Orthorhombic La3Mn2Co7Ga6 from first principles

The starting structure is that of LaCo3Ga2 (Cmmm), with the Co on one of its sites replaced by Mn.

Method
VASP relaxed the atoms and the lattice in PBE, with PBE PAW potentials (Mn_pv, Co, Ga_d, La), a 520 eV cutoff, Gaussian smearing of 0.1 eV and 3×3×7 k-points along the computed cell's own vectors. The spins are collinear and spin–orbit coupling is left out, so no moment has an orbital part. An atom's moment is the part within a sphere round it, so the atoms' moments needn't add up to the cell's. In a test, such moments on V to Ni lay typically 0.2 to 0.4 μB from measured ordered moments. In a test, a search of spin orders like the one below ended with antiparallel spins for three in four known antiferromagnets, and with parallel ones for seven in eight ferromagnets.

Computing times, on virtual CPUs of a shared Intel Xeon server
Method | k-points | Work | Runs | Total CPU time
PBE (VASP) | 3×3×7 | 1 cell of 18 atoms, relaxed | 5 | 10 h
A total includes any relaxation, mostly from another method's geometry, and further runs for band edges, spin states, other properties or references, whose cells and meshes can differ.

The PBE formation energy is against the pure elements, each relaxed by the same method, and has no fitted corrections. In a test on known compounds, such values lay typically 0.05 eV per atom from measured enthalpies, and over 0.18 in one case of ten. It doesn't show whether the crystal is stable against other compounds.

Structure
The crystal is orthorhombic, Cmmm (No. 65), with a = 9.157 Å, b = 16.040 Å, c = 3.933 Å. These and the sites are of the conventional cell, and the computed one has 18 atoms.

Element | Site | Position | Spin moment in PBE (μB)
Mn | 4i | 0, 0.1849, 0 | 2.83
Co | 2b | 0, 1/2, 0 | 0.57
Co | 4e | 1/4, 1/4, 0 | 0.71
Co | 8p | 0.2631, 0.0886, 0 | 0.16
Ga | 4h | 0.3154, 0, 1/2 | −0.02
Ga | 8q | 0.1650, 0.1605, 1/2 | −0.05
La | 2a | 0, 0, 0 | −0.06
La | 4j | 0, 0.3384, 1/2 | −0.09

Results
Property | Method and value
Net spin moment of the 18-atom cell | PBE gives 7.55 μB
Formation energy | PBE gives −0.279 eV/atom
Volume | PBE gives 16.05 Å³ per atom

In PBE the state given has parallel spins, and no gap or one of under 0.1 eV. Its spins started with sizes of 4 μB on Mn and 2.5 μB on Co. The crystal was first relaxed from a start with parallel spins, and two other patterns of signs were then tried at that geometry. The first state is the one given. The nearest other had antiparallel spins that don't cancel, with a net moment of 6.70 μB for this cell, and lay 1 meV per atom of Co or Mn above it. So small a difference leaves the true order open. The relaxation kept the symmetry of the atoms and their starting spins. Any distortions of under 0.02 Å were then averaged out.